Relaxed structures: Ti2PdCoSi4

In Ti2PdCoSi4 at 3 GPa, every Ti atom was replaced by Hf or Ta. Each began in the structure of Ti2PdCoSi4, and the atoms and the lattice relaxed at 3 GPa within its symmetry.

Hf2PdCoSi4 (Pm), at 3 GPa, relaxed in PBEsol:
{"group": "Pm", "cell": {"a": 4.628, "b": 3.565, "c": 7.197, "beta": 91.14}, "sites": [["Co", "1b", 0.2499, 0.5, 0.7502], ["Hf", "1a", 0.7498, 0, 0.2502], ["Hf", "1a", 0.75, 0, 0.7499], ["Pd", "1b", 0.2497, 0.5, 0.2497], ["Si", "1a", 0.2056, 0, 0.9809], ["Si", "1a", 0.2945, 0, 0.5191], ["Si", "1b", 0.5842, 0.5, 0.9942], ["Si", "1b", 0.9163, 0.5, 0.5059]]}

Ta2PdCoSi4 (Pm), at 3 GPa, relaxed in PBEsol:
{"group": "Pm", "cell": {"a": 4.705, "b": 3.776, "c": 6.261, "beta": 92.4}, "sites": [["Co", "1b", 0.3769, 0.5, 0.6867], ["Pd", "1b", 0.1327, 0.5, 0.1791], ["Si", "1a", 0.186, 0, 0.4846], ["Si", "1a", 0.3301, 0, 0.9326], ["Si", "1b", 0.6296, 0.5, 0.0348], ["Si", "1b", 0.8594, 0.5, 0.5476], ["Ta", "1a", 0.6493, 0, 0.3207], ["Ta", "1a", 0.8359, 0, 0.814]]}

Ta2PdCoSi4 (Pm), at 3 GPa, relaxed in r2SCAN:
{"group": "Pm", "cell": {"a": 4.72, "b": 3.76, "c": 6.331, "beta": 92.44}, "sites": [["Co", "1b", 0.3769, 0.5, 0.6864], ["Pd", "1b", 0.1321, 0.5, 0.1771], ["Si", "1a", 0.1838, 0, 0.4844], ["Si", "1a", 0.3325, 0, 0.9302], ["Si", "1b", 0.6281, 0.5, 0.0353], ["Si", "1b", 0.8609, 0.5, 0.5487], ["Ta", "1a", 0.6477, 0, 0.3229], ["Ta", "1a", 0.8379, 0, 0.8152]]}
